Relaxed structures: GaAlSb2

One point defect at a time was put into GaAlSb2: Al vacancy (site 1 of 3); Sb vacancy (site 3 of 6); Li interstitial. The perfect cell has 24 atoms. Its lattice was held, and the atoms relaxed.

GaAlSb2 (Pm), relaxed in PBEsol (Quantum ESPRESSO):
{"group": "Pm", "cell": {"a": 7.493, "b": 4.347, "c": 10.6, "beta": 90.14}, "sites": [["Al", "1a", 0.667, 0, 0.3339], ["Al", "1b", 0.1662, 0.5, 0.3328], ["Al", "1b", 0.4994, 0.5, 0.9994], ["Ga", "1a", 0.3327, 0, "2/3"], ["Ga", "1a", 0.9998, 0, 0.9988], ["Ga", "1b", 0.8338, 0.5, 0.6675], ["Sb", "1a", 0.0001, 0, 0.2489], ["Sb", "1a", 0.3325, 0, 0.9161], ["Sb", "1a", 0.6672, 0, 0.585], ["Sb", "1b", 0.1666, 0.5, 0.5838], ["Sb", "1b", 0.5004, 0.5, 0.2505], ["Sb", "1b", 0.8343, 0.5, 0.9166]]}

A neutral Al vacancy (site 1 of 3) in GaAlSb2 (Pm), 24-atom cell, relaxed in PBEsol (Quantum ESPRESSO):
23
Lattice="-7.4926 4.3471 -0.0095 7.4926 4.3471 0.0095 -0.0134 4.3471 -10.5996" pbc="T T T"
Sb -4.988 8.694 -9.773
Sb -1.271 6.535 -9.688
Sb 2.491 8.694 -9.716
Sb -1.271 10.854 -9.688
Ga -4.942 8.694 -7.075
Ga 2.474 8.694 -7.055
Ga -1.315 6.597 -7.008
Ga -1.315 10.792 -7.008
Sb -2.496 4.347 -6.18
Sb -6.264 6.535 -6.184
Sb 1.228 6.506 -6.175
Sb -2.534 8.694 -5.831
Al -2.549 4.347 -3.494
Al -6.21 6.478 -3.495
Al 1.283 6.563 -3.486
Sb 3.891 6.3 -2.788
Sb -3.601 6.741 -2.798
Sb 0.004 4.347 -2.673
Sb -0.22 8.694 -2.708
Al -3.739 6.544 -0.118
Al 3.753 6.498 -0.109
Ga -0.002 4.347 -0.013
Ga 7.466 4.347 -0.016

A neutral Sb vacancy (site 3 of 6) in GaAlSb2 (Pm), 24-atom cell, relaxed in PBEsol (Quantum ESPRESSO):
23
Lattice="-7.4926 4.3471 -0.0095 7.4926 4.3471 0.0095 -0.0134 4.3471 -10.5996" pbc="T T T"
Al 3.718 6.521 -10.564
Ga -7.389 8.676 -10.5
Ga 0.104 8.713 -10.49
Sb -4.824 8.526 -9.859
Sb 2.669 8.863 -9.849
Sb -1.233 6.521 -9.741
Sb -1.242 10.868 -9.687
Ga -4.939 8.612 -7.156
Ga 2.553 8.776 -7.146
Ga -1.382 6.521 -6.968
Ga 6.196 6.521 -7.022
Sb 1.256 6.521 -6.396
Sb -6.268 6.521 -6.199
Sb -2.551 4.281 -5.981
Sb -2.551 8.761 -5.981
Al 0.768 6.521 -3.767
Al -6.193 6.521 -3.527
Al -2.678 4.067 -3.21
Al 4.815 4.627 -3.201
Sb -0.045 4.292 -2.581
Sb -3.697 6.521 -2.628
Sb -0.045 8.75 -2.581
Al 4.038 6.521 -0.729

A neutral Li interstitial in GaAlSb2 (Pm), 24-atom cell, relaxed in PBEsol (Quantum ESPRESSO):
25
Lattice="-7.4926 4.3471 -0.0095 7.4926 4.3471 0.0095 -0.0134 4.3471 -10.5996" pbc="T T T"
Ga -0.002 8.627 -10.522
Al -3.767 10.807 -10.536
Al 3.725 10.795 -10.526
Sb -1.256 6.456 -9.669
Sb -5.01 8.627 -9.666
Sb 2.486 8.627 -9.658
Sb -1.256 10.798 -9.669
Li -0.01 4.28 -7.916
Ga -1.288 6.5 -6.992
Ga -4.947 8.627 -6.995
Ga 2.486 8.627 -7.028
Ga -1.288 10.754 -6.992
Sb -2.513 4.28 -6.149
Sb -6.246 6.451 -6.15
Sb 1.247 6.456 -6.14
Sb -2.505 8.627 -6.082
Al -2.487 4.28 -3.496
Al 1.249 6.426 -3.488
Al -6.244 6.482 -3.497
Al -2.523 8.627 -3.434
Sb 0.009 8.627 -2.673
Sb -0.006 4.28 -2.578
Sb -3.75 6.437 -2.597
Sb 3.743 6.471 -2.588
Ga -0.004 8.627 -0.044
